MgZr4N5 (Immm)

This crystal was built from MgTi4N5 (Immm) by replacing Ti by Zr.

We optimised the atoms and lattice with plane-wave r2SCAN in our DFT code, keeping the symmetry. For comparison we relaxed it with PBEsol (our DFT code) and the machine-learned potential PET-MAD-S 1.6.

Computing times, on virtual CPUs of a shared AMD EPYC server
Method | k-points | One run
r2SCAN (our DFT code) | 10×10×10 | 1.8 min on 1 CPU
PBEsol (our DFT code) | 10×10×10 | 80 s on 1 CPU
MS-PBEl (VASP) | 10×10×10 | not given
r2SCAN+SOC (our DFT code) | 10×10×10 | 1.8 min on 4 CPUs
HSE06 (our DFT code) | 10×10×10 | 50 s on 16 CPUs
PET-MAD-S 1.6 | n/a | under 1 s on 1 CPU
One run is the wall time to compute the 10-atom cell from scratch, at fixed geometry with those k-points, plus any analysis of its bands, orbitals and charges, which differs between methods.

The density of states is a broadened average over interpolated bands, and can be 20% or more from the value at the Fermi level itself.

The crystal is orthorhombic, Immm (No. 71), with a = 3.225 Å, b = 4.538 Å, c = 16.092 Å. Its sites are N 2d (0, 1/2, 0), 4j (1/2, 0, 0.0993), 4j (0, 1/2, 0.1985); Mg 2a (0, 0, 0); Zr 4i (0, 0, 0.2006), 4i (0, 0, 0.4018).

At 0 K, PBEsol finds no imaginary vibration at the zone centre.

Property | Method and value
Formation energy (eV/atom) | r2SCAN gives −1.822, PBEsol gives −1.773, PET-MAD-S 1.6 gives −1.859
Volume per atom (Å³) | r2SCAN gives 11.77, PBEsol gives 11.56, PET-MAD-S 1.6 gives 11.80
Bulk modulus (GPa) | r2SCAN gives 240, PBEsol gives 243, PET-MAD-S 1.6 gives 216
Density of states at E_F (states/eV per atom) | r2SCAN gives 0.23, PBEsol gives 0.24
Shear modulus (GPa) | r2SCAN gives 167, PBEsol gives 167, PET-MAD-S 1.6 gives 146
Debye temperature from elasticity (K) | r2SCAN gives 734, PBEsol gives 733, PET-MAD-S 1.6 gives 689
Highest phonon at Γ (cm⁻¹) | PBEsol gives 543, PET-MAD-S 1.6 gives 528

It has no band gap in r2SCAN, and the states at the Fermi level are mainly Zr d. It has none in HSE06 either.